Computed properties of ScAgCuGa (F-43m)

ScAgCuGa was derived from ScAgCuIn (F-43m) by replacing In by Ga.

r2SCAN: meta-GGA DFT (our DFT code), gave the structure
HSE06: hybrid DFT (our DFT code), relaxed for itself
PBEsol: plane-wave DFT (our DFT code), relaxed for itself
RPA@r2SCAN: random-phase approximation (VASP), at the r2SCAN geometry

Computing times, on virtual CPUs of a shared AMD EPYC server
Method | k-points | One run
r2SCAN (our DFT code) | 10×10×10 | 30 s on 1 CPU
r2SCAN (VASP) | 10×10×10 | not given
PBEsol (our DFT code) | 10×10×10 | 19 s on 1 CPU
v2-sregTM (VASP) | 10×10×10 | not given
r2SCAN (our DFT code, second run) | 10×10×10 | 18 s on 1 CPU
HSE06 (our DFT code) | 10×10×10 | 31 s on 8 CPUs
HSE12 (our DFT code) | 10×10×10 | 34 s on 8 CPUs
RPA@r2SCAN (VASP) | n/a | not given
One run is the wall time to compute the 4-atom cell from scratch, at fixed geometry with those k-points, plus any analysis of its bands, orbitals and charges, which differs between methods. The RPA's time for a cell covers about twenty starts of its program, on the primitive cell and several k-meshes, which count as one run.

The RPA's numerical error is about 5 meV per atom in a crystal with a clear gap and 15 in one without, or at times three times that, so it doesn't resolve smaller differences. HSE06 tends to make a metal's bands too wide and its moments too large, so a GGA is often nearer to measurement. The density of states is a broadened average over interpolated bands, and can be 20% or more from the value at the Fermi level itself. The k-mesh alone can make changes of about 3% in the density of states, so its trend here is hardly resolved.

The crystal is cubic (F-43m). Its primitive cell in POSCAR format:
ScAgCuGa
1.0
0 3.1787 3.1787
3.1787 0 3.1787
3.1787 3.1787 0
Sc Cu Ag Ga
1 1 1 1
Direct
0 0 0
0.75 0.75 0.75
0.25 0.25 0.25
0.5 0.5 0.5

Property | r2SCAN | HSE06 | PBEsol | RPA@r2SCAN
Formation energy (eV/atom) | −0.314 | −0.344 | −0.339 | −0.312
Volume per atom (Å³) | 16.06 | 16.36 | 15.73 | n/a
Bulk modulus (GPa) | n/a | 101 | 112 | n/a
Density of states within 0.4 eV of E_F (states/eV per atom) | 0.34 | 0.28 | 0.37 | n/a
Shear modulus (GPa) | n/a | 28 | 26 | n/a

It has no band gap in r2SCAN. It has none in HSE06 or HSE12 either.

At 0 K, PBEsol finds no imaginary vibration at the zone centre.